Relaxed structures: Li2TiWO6

A uniaxial stress strained Li2TiWO6 along [0001]. Positive strain is tensile. The atoms and the rest of the lattice relaxed, so that the only stress is the imposed one.

Li2TiWO6 (R3), -0.75% uniaxial strain along [0001], relaxed in PBE (VASP):
{"group": "R3", "cell": {"a": 5.12, "c": 13.61}, "sites": [["Li", "3a", 0, 0, 0.2172], ["Li", "3a", 0, 0, 0.7227], ["O", "9b", 0.0018, 0.3816, 0.2701], ["O", "9b", 0.0109, 0.6235, 0.7683], ["Ti", "3a", 0, 0, 0.498], ["W", "3a", 0, 0, 0.0032]]}

Li2TiWO6 (R3), -1.5% uniaxial strain along [0001], relaxed in PBE (VASP):
{"group": "R3", "cell": {"a": 5.129, "c": 13.507}, "sites": [["Li", "3a", 0, 0, 0.2767], ["Li", "3a", 0, 0, 0.782], ["O", "9b", 0.0486, 0.3351, 0.0636], ["O", "9b", 0.0542, 0.7098, 0.5651], ["Ti", "3a", 0, 0, 0.5019], ["W", "3a", 0, 0, 0.9968]]}

Li2TiWO6 (R3), -2.25% uniaxial strain along [0001], relaxed in PBE (VASP):
{"group": "R3", "cell": {"a": 5.139, "c": 13.404}, "sites": [["Li", "3a", 0, 0, 0.2761], ["Li", "3a", 0, 0, 0.7812], ["O", "9b", 0.0489, 0.3351, 0.064], ["O", "9b", 0.0542, 0.7098, 0.5652], ["Ti", "3a", 0, 0, 0.5018], ["W", "3a", 0, 0, 0.9968]]}

Li2TiWO6 (R3), -2.25% uniaxial strain along [0001], other dimensions held, relaxed in PBE (VASP):
{"group": "R3", "cell": {"a": 5.11, "c": 13.404}, "sites": [["Li", "3a", 0, 0, 0.2185], ["Li", "3a", 0, 0, 0.7234], ["O", "9b", 0.0025, 0.3803, 0.2694], ["O", "9b", 0.0114, 0.626, 0.7682], ["Ti", "3a", 0, 0, 0.4985], ["W", "3a", 0, 0, 0.0033]]}
